Relaxed structures: Mg8Ag6Sn

The outermost plane of Ag on both faces of a (10-11) film of Mg8Ag6Sn was replaced by Li, Zn or Pd. The film has 30 atoms in its cell. They relaxed, at the in-plane lattice that an earlier step gave it.

A (10-11) film of Mg8Ag6Sn, about 13 Å thick (on the ordered crystal's own axes), relaxed in PBEsol:
30
Lattice="7.2555 -0.0001 0 -2.8595 6.6683 0 0 0 25.1218" pbc="T T F"
Ag 3.374 1.061 6.985
Mg 6.007 1.917 7.06
Mg -1.93 6.258 7.265
Ag 3.937 3.935 7.595
Mg 1.573 2.622 8.223
Mg 1.847 5.695 8.381
Ag -0.656 4.063 8.734
Ag 2.261 0.113 9.633
Sn 4.325 2.043 9.64
Mg 4.397 5.106 10.21
Mg 0.005 1.524 10.58
Mg 0.202 4.678 11.304
Ag 2.225 6.511 11.26
Ag 5.292 3.012 12.031
Mg 2.828 1.263 12.211
Mg 3.105 4.392 12.911
Ag 0.64 2.643 13.091
Mg 5.731 0.977 13.818
Ag 0.848 5.812 13.862
Mg -1.328 4.132 14.542
Mg 1.535 0.549 14.911
Sn 1.608 3.612 15.482
Ag 3.672 5.542 15.489
Ag -0.667 1.592 16.387
Mg 1.226 6.629 16.741
Mg 4.359 3.033 16.899
Ag 1.996 1.72 17.527
Mg -2.252 6.065 17.857
Mg -0.074 3.738 18.062
Ag 2.559 4.594 18.137

A (10-11) film of Mg8Ag6Sn, about 13 Å thick (on the ordered crystal's own axes), relaxed in r2SCAN:
30
Lattice="7.2555 -0.0001 0 -2.8595 6.6683 0 0 0 25.1218" pbc="T T F"
Ag 3.376 1.057 6.86
Mg 6.023 1.922 7.005
Mg -1.936 6.263 7.225
Ag 3.946 3.937 7.542
Mg 1.601 2.598 8.188
Mg 1.851 5.707 8.326
Ag -0.619 4.06 8.692
Ag 2.25 0.109 9.612
Sn 4.356 2.014 9.594
Mg 4.392 5.072 10.178
Mg 0.005 1.522 10.564
Mg 0.208 4.67 11.29
Ag 2.244 6.49 11.256
Ag 5.279 3.011 12.026
Mg 2.834 1.265 12.183
Mg 3.099 4.39 12.939
Ag 0.653 2.644 13.095
Mg 5.724 0.985 13.832
Ag 0.829 5.834 13.866
Mg -1.328 4.133 14.558
Mg 1.541 0.584 14.943
Sn 1.576 3.641 15.527
Ag 3.683 5.546 15.51
Ag 6.551 1.595 16.43
Mg 1.222 6.616 16.796
Mg 4.331 3.057 16.934
Ag 1.987 1.718 17.58
Mg -2.246 6.06 17.897
Mg -0.09 3.733 18.117
Ag 2.557 4.598 18.262

A (10-11) film of Mg8Ag6Sn, about 13 Å thick (on the ordered crystal's own axes), with Li for the outermost Ag, relaxed in PBEsol:
30
Lattice="7.2555 -0.0001 0 -2.8595 6.6683 0 0 0 24.15" pbc="T T F"
Mg -1.024 2.405 6.25
Li 3.317 1.198 6.358
Ag 3.947 3.964 7.143
Mg -2.423 6.558 7.099
Ag -0.61 4.415 7.999
Mg 1.921 5.701 8.029
Mg 1.606 2.746 8.123
Sn 4.719 1.892 8.884
Ag 2.351 0.266 9.085
Mg 4.393 4.929 9.803
Mg 0.101 1.305 10.377
Mg 0.173 4.66 10.711
Ag 2.245 6.468 10.863
Ag 5.274 2.894 11.493
Mg 2.892 1.357 11.62
Mg 3.041 4.298 12.53
Ag 0.658 2.761 12.657
Ag 0.828 5.855 13.287
Mg 5.759 0.995 13.439
Mg -1.424 4.35 13.773
Mg 1.54 0.726 14.347
Ag 3.582 5.389 15.065
Sn 1.214 3.763 15.266
Mg 4.327 2.909 16.027
Mg 1.152 6.622 16.121
Ag 6.543 1.24 16.151
Ag 1.986 1.691 17.007
Mg -1.759 5.765 17.051
Li 2.616 4.457 17.792
Mg -0.299 3.25 17.9

A (10-11) film of Mg8Ag6Sn, about 13 Å thick (on the ordered crystal's own axes), with Li for the outermost Ag, relaxed in r2SCAN:
30
Lattice="7.2555 -0.0001 0 -2.8595 6.6683 0 0 0 24.15" pbc="T T F"
Mg -1.029 2.424 6.188
Li 3.354 1.156 6.263
Ag 3.952 3.982 7.078
Mg -2.448 6.578 7.067
Mg 1.618 2.729 7.998
Ag -0.587 4.402 7.977
Mg 1.931 5.701 8.04
Sn 4.686 1.896 8.84
Ag 2.323 0.265 9.064
Mg 4.409 4.94 9.777
Mg 0.079 1.367 10.301
Mg 0.193 4.659 10.706
Ag 2.266 6.47 10.863
Ag 5.263 2.909 11.494
Mg 2.882 1.348 11.604
Mg 3.051 4.307 12.546
Ag 0.669 2.746 12.656
Ag 0.807 5.853 13.287
Mg 5.74 0.996 13.444
Mg -1.402 4.288 13.849
Mg 1.524 0.715 14.373
Ag 3.609 5.39 15.086
Sn 1.247 3.759 15.31
Mg 1.142 6.622 16.11
Ag 6.52 1.253 16.173
Mg 4.315 2.926 16.152
Ag 1.981 1.673 17.072
Mg -1.734 5.745 17.083
Li 2.579 4.499 17.887
Mg -0.293 3.231 17.962

A (10-11) film of Mg8Ag6Sn, about 13 Å thick (on the ordered crystal's own axes), with Zn for the outermost Ag, relaxed in PBEsol:
30
Lattice="7.2555 -0.0001 0 -2.8595 6.6683 0 0 0 24.15" pbc="T T F"
Zn 3.371 1.273 6.418
Mg 6.047 1.944 6.534
Mg -1.924 6.313 6.805
Ag 3.929 3.927 7.068
Mg 1.584 2.672 7.849
Mg 1.841 5.764 7.784
Ag -0.67 4.124 8.171
Ag 2.291 0.134 9.149
Sn 4.443 1.973 9.102
Mg 4.377 5.052 9.697
Mg 0.035 1.462 10.185
Mg 0.216 4.645 10.758
Ag 2.238 6.48 10.81
Ag 5.281 2.978 11.527
Mg 2.845 1.291 11.694
Mg 3.088 4.364 12.456
Ag 0.651 2.677 12.623
Ag 0.835 5.844 13.34
Mg 5.717 1.01 13.392
Mg -1.358 4.194 13.965
Mg 1.556 0.603 14.453
Sn 1.489 3.682 15.048
Ag 3.641 5.521 15.001
Ag -0.653 1.531 15.979
Mg 4.349 2.983 16.301
Mg 1.233 6.559 16.366
Ag 2.004 1.728 17.082
Mg -2.258 6.011 17.344
Mg -0.115 3.711 17.616
Zn 2.562 4.382 17.732

A (10-11) film of Mg8Ag6Sn, about 13 Å thick (on the ordered crystal's own axes), with Zn for the outermost Ag, relaxed in r2SCAN:
30
Lattice="7.2555 -0.0001 0 -2.8595 6.6683 0 0 0 24.15" pbc="T T F"
Zn 3.43 1.279 6.291
Mg 6.088 1.905 6.492
Mg -1.822 6.285 6.738
Ag 3.962 3.938 7.003
Mg 1.83 5.756 7.708
Mg 1.63 2.631 7.77
Ag -0.621 4.079 8.158
Sn 4.459 1.938 9.047
Ag 2.279 0.116 9.148
Mg 4.375 5.032 9.649
Mg 0.041 1.484 10.157
Mg 0.225 4.641 10.761
Ag 2.259 6.466 10.802
Ag 5.268 2.978 11.511
Mg 2.85 1.292 11.675
Mg 3.083 4.363 12.475
Ag 0.665 2.677 12.639
Ag 0.814 5.857 13.348
Mg 5.708 1.014 13.389
Mg -1.364 4.171 13.993
Mg 1.558 0.623 14.501
Ag 3.654 5.539 15.002
Sn 1.474 3.717 15.103
Ag 6.554 1.576 15.992
Mg 4.302 3.024 16.38
Mg 1.243 6.567 16.442
Ag 1.971 1.717 17.147
Mg -2.36 6.038 17.412
Mg -0.155 3.75 17.658
Zn 2.503 4.376 17.859

A (10-11) film of Mg8Ag6Sn, about 13 Å thick (on the ordered crystal's own axes), with Pd for the outermost Ag, relaxed in PBEsol:
30
Lattice="7.2555 -0.0001 0 -2.8595 6.6683 0 0 0 24.15" pbc="T T F"
Mg 6.104 1.689 6.602
Mg -1.581 6.177 6.706
Pd 3.529 1.09 6.776
Ag 3.99 3.98 7.102
Mg 1.621 2.56 7.714
Mg 1.785 5.628 7.876
Ag -0.637 3.931 8.302
Sn 4.395 2.001 9.105
Ag 2.278 0.075 9.195
Mg 4.396 5.119 9.689
Mg 0.049 1.504 10.142
Mg 0.209 4.669 10.845
Ag 2.229 6.5 10.773
Ag 5.283 3.01 11.507
Mg 2.835 1.268 11.722
Mg 3.097 4.387 12.428
Ag 0.649 2.645 12.643
Mg 5.724 0.986 13.305
Ag 0.844 5.823 13.377
Mg -1.372 4.152 14.008
Mg 1.537 0.536 14.461
Sn 1.538 3.654 15.045
Ag 3.655 5.58 14.955
Ag -0.685 1.724 15.848
Mg 4.148 0.027 16.273
Mg 4.312 3.095 16.436
Ag 1.943 1.675 17.048
Pd 2.404 4.565 17.374
Mg -2.602 6.147 17.444
Mg -0.171 3.966 17.548

A (10-11) film of Mg8Ag6Sn, about 13 Å thick (on the ordered crystal's own axes), with Pd for the outermost Ag, relaxed in r2SCAN:
30
Lattice="7.2555 -0.0001 0 -2.8595 6.6683 0 0 0 24.15" pbc="T T F"
Mg 6.158 1.65 6.563
Pd 3.565 1.091 6.705
Mg -1.538 6.174 6.656
Ag 3.994 4.01 7.062
Mg 1.654 2.536 7.698
Mg 1.765 5.62 7.832
Ag -0.609 3.913 8.267
Sn 4.436 1.972 9.054
Ag 2.266 0.071 9.176
Mg 4.39 5.092 9.664
Mg 0.05 1.498 10.141
Mg 0.211 4.663 10.836
Ag 2.244 6.482 10.766
Ag 5.266 3.011 11.501
Mg 2.845 1.27 11.694
Mg 3.088 4.385 12.456
Ag 0.667 2.644 12.649
Mg 5.722 0.992 13.314
Ag 0.829 5.841 13.384
Mg -1.373 4.157 14.009
Mg 1.543 0.563 14.486
Ag 3.667 5.584 14.974
Sn 1.497 3.683 15.096
Ag -0.714 1.743 15.883
Mg 4.167 0.035 16.317
Mg 4.279 3.119 16.452
Ag 1.938 1.645 17.088
Pd 2.368 4.564 17.445
Mg 4.611 6.149 17.494
Mg -0.225 4.005 17.587
